Crystal record: LiInPBr (R3m)

LiInPBr was modelled from LiGaPBr (R3m; itself made from GeTe by substitution) by replacing Ga by In.

VASP relaxed the cell in PBE+D3(BJ), with PBE PAW potentials (Li_sv, P, Br, In_d), a 520 eV cutoff, Gaussian smearing of 0.1 eV. That geometry also served for r2SCAN+rVV10 (VASP).

Computing times, on virtual CPUs of a shared server
Method | k-points | One run
PBE+D3(BJ) (VASP) | 12×12×12 | 3.1 min on 1 CPU
r2SCAN+rVV10 (VASP) | 12×12×12 | 7 min on 2 CPUs
One run is the wall time to compute the 4-atom cell from scratch, at fixed geometry with those k-points, plus any analysis of its bands, orbitals and charges, which differs between methods.

A machine-learned potential finds that this structure, once disturbed, distorts and gains at least 85 meV per atom. The formation energy's elemental references include the Br2 molecule and orthorhombic P.

Property | Method and value
Band gap (eV) | PBE+D3(BJ) gives 0.80, r2SCAN+rVV10 gives 1.07
Formation energy (eV/atom) | PBE+D3(BJ) gives −0.732
Volume per atom (Å³) | PBE+D3(BJ) gives 22.75
Harmonic-mean electron mass (m_e) | PBE+D3(BJ) gives 0.426

In PBE+D3(BJ) the gap is indirect; the valence edge is mainly P p; the conduction edge is mainly In s, In p and P p.

The crystal is trigonal (R3m). Its primitive cell in JSON:
{"lattice_angstrom": [[2.0133, 3.4871, 0.0], [-2.0133, 3.4871, 0.0], [0.0, -2.3247, 6.4804]], "species": ["Li", "P", "In", "Br"], "fractional": [[0.0032, 0.0032, 0.0096], [0.2394, 0.2394, 0.7182], [0.525, 0.525, 0.575], [0.7324, 0.7324, 0.1972]]}

Li has 3 Br at 2.62 Å; In has 3 P at 2.50 Å.